Crystal record: BaSr3Hf2Se8 (Pm)

This crystal was modelled from Ba2HfSe4 (P21/m) by replacing 75% of the Ba by Sr in an ordered pattern.

The geometry is from HSE06 (VASP, 520 eV cutoff) under symmetry constraints. Single-point runs followed with evGW@r2SCAN (VASP).

Computing times, on virtual CPUs of a shared Intel Xeon server
Method | k-points | One run
HSE06 (VASP) | 2×2×2 | not given
r2SCAN (VASP) | 4×4×3 | not given
GLLB-SC (GPAW) | 4×4×3 | 6.3 min on 2 CPUs
SOGGA11-X (VASP) | 2×2×2 | not given
evGW@r2SCAN (VASP) | 2×1×1 | not given
One run is the wall time to compute the 14-atom cell from scratch, at fixed geometry with those k-points, plus any analysis of its bands, orbitals and charges, which differs between methods. Semilocal runs correct the energies, forces and stresses of HSE06 (VASP) for a coarse k-mesh, and a single run's time leaves them out.

A machine-learned potential finds that this structure, once disturbed, distorts and gains at least 28 meV per atom. The evGW@r2SCAN gap is rough, as its basis and k-mesh aren't fully converged. evGW@r2SCAN tends to overestimate gaps. The HSE06 k-mesh is coarse, which can put its gap about 0.05 eV off.

Band gap (eV): HSE06 gives 2.97, evGW@r2SCAN gives 3.58
Formation energy (eV/atom): HSE06 gives −1.854
Volume per atom (Å³): HSE06 gives 31.65

SOGGA11-X typically makes a semiconductor's gap 1.6 eV too wide. The hybrid SOGGA11-X in the program VASP disagrees on the band gap, giving 4.71 eV. PBEsol in the program VASP disagrees on the band gap, giving 1.88 eV.

At 0 K, the machine-learned potential MACE-MPA-0+D3(BJ) finds it unstable, with imaginary vibration at the zone centre (down to 43i cm⁻¹).

data_BaSr3Hf2Se8
_symmetry_space_group_name_H-M 'Pm'
_symmetry_Int_Tables_number 6
_cell_length_a 7.332
_cell_length_b 7.286
_cell_length_c 8.733
_cell_angle_alpha 90
_cell_angle_beta 108.24
_cell_angle_gamma 90
loop_
_atom_site_label
_atom_site_fract_x
_atom_site_fract_y
_atom_site_fract_z
Se1 0.5502 0.5 0.3754
Se2 0.4387 0 0.6155
Se3 0.5699 0.5 0.9092
Se4 0.4215 0 0.0931
Se5 0.0088 0.2589 0.737
Se6 0.9974 0.2465 0.2665
Sr1 0.2104 0.5 0.0495
Ba1 0.796 0 0.9505
Sr2 0.2564 0.5 0.5642
Sr3 0.7442 0 0.4353
Hf1 0.7564 0.5 0.1991
Hf2 0.2439 0 0.8011